Relaxed structures: Ni3Fe

One point defect at a time was put into Ni3Fe: Ni-on-Fe antisite; Ni vacancy; H interstitial. The perfect cell has 32 atoms. Its lattice was held, and the atoms relaxed.

A neutral Ni-on-Fe antisite in Ni3Fe (Pm-3m), 32-atom cell, spin-polarized, relaxed in PBEsol (VASP):
{"group": "Pm-3m", "cell": {"a": 6.975}, "sites": [["Fe", "1b", 0.5, 0.5, 0.5], ["Fe", "3c", 0, 0.5, 0.5], ["Fe", "3d", 0, 0, 0.5], ["Ni", "1a", 0, 0, 0], ["Ni", "12i", 0, 0.2501, 0.2501], ["Ni", "12j", 0.2501, 0.2501, 0.5]]}

A neutral Ni vacancy in Ni3Fe (Pm-3m), 32-atom cell, spin-polarized, relaxed in PBEsol (VASP):
{"group": "P4/mmm", "cell": {"a": 6.975, "c": 6.975}, "sites": [["Fe", "4j", 0.2435, 0.2435, 0], ["Fe", "4k", 0.2505, 0.2505, 0.5], ["Ni", "1b", 0, 0, 0.5], ["Ni", "1c", 0.5, 0.5, 0], ["Ni", "1d", 0.5, 0.5, 0.5], ["Ni", "2e", 0, 0.5, 0.5], ["Ni", "2f", 0, 0.5, 0], ["Ni", "8s", 0, 0.2486, 0.2492], ["Ni", "8t", 0.2495, 0.5, 0.2486]]}

A neutral H interstitial in Ni3Fe (Pm-3m), 32-atom cell, spin-polarized, relaxed in PBEsol (VASP):
{"group": "Pm-3m", "cell": {"a": 6.975}, "sites": [["Fe", "8g", 0.2513, 0.2513, 0.2513], ["H", "1a", 0, 0, 0], ["Ni", "6e", 0, 0, 0.2546], ["Ni", "6f", 0.25, 0.5, 0.5], ["Ni", "12h", 0, 0.2507, 0.5]]}
